Crystal record: La5Ir2Zn5 (C2/m)

The starting structure is a calculated one from the Alexandria database (agm005652161).

How was it computed?
Our DFT code relaxed the cell in r2SCAN, with our DFT code's soft PAW datasets, plane waves to 500 eV, Gaussian smearing of 0.1 eV. That geometry also served for the hybrid HSE06 (our DFT code). A copy was also relaxed with PBEsol (our DFT code).

Computing times, on virtual CPUs of a shared AMD EPYC server
Method | k-points | One run
r2SCAN (our DFT code) | 7×7×7 | 2.3 min on 2 CPUs
r2SCAN (VASP) | 7×7×7 | not given
PBEsol (our DFT code) | 7×7×7 | 89 s on 2 CPUs
MS-PBEl (VASP) | 7×7×7 | not given
r2SCAN+D3(BJ)-ATM (our DFT code) | 7×7×7 | 82 s on 2 CPUs
HSE06 (our DFT code) | 7×7×7 | 2.1 min on 16 CPUs
HSE12s (our DFT code) | 7×7×7 | 1.8 min on 16 CPUs
One run is the wall time to compute the 12-atom cell from scratch, at fixed geometry with those k-points, plus any analysis of its bands, orbitals and charges, which differs between methods.

HSE06 tends to make a metal's bands too wide and its moments too large, so a GGA is often nearer to measurement. The density of states is a broadened average over interpolated bands, and can be 20% or more from the value at the Fermi level itself.

Where are the atoms?
data_La5Ir2Zn5
_symmetry_space_group_name_H-M 'C2/m'
_symmetry_Int_Tables_number 12
_cell_length_a 15.785
_cell_length_b 4.445
_cell_length_c 11.402
_cell_angle_alpha 90
_cell_angle_beta 131.72
_cell_angle_gamma 90
loop_
_atom_site_label
_atom_site_fract_x
_atom_site_fract_y
_atom_site_fract_z
Zn1 0 0 0.5
Zn2 0.06 0 0.3272
Zn3 0.7119 0 0.1604
La1 0 0 0
La2 0.2985 0 0.4151
La3 0.3838 0 0.1882
Ir1 0.6073 0 0.266

What does the calculation predict?
Formation energy (eV/atom): r2SCAN gives −0.482, PBEsol gives −0.389
Volume per atom (Å³): r2SCAN gives 24.88, PBEsol gives 23.80
Bulk modulus (GPa): PBEsol gives 59
Density of states within 0.4 eV of E_F (states/eV per atom): r2SCAN gives 0.81, HSE06 gives 0.69, PBEsol gives 0.85
Shear modulus (GPa): PBEsol gives 13
Debye temperature from elasticity (K): PBEsol gives 147

It has no band gap in r2SCAN. It has none in HSE06 or HSE12s either.

What is known of its stability?
At 0 K, PBEsol finds no imaginary vibration at the zone centre.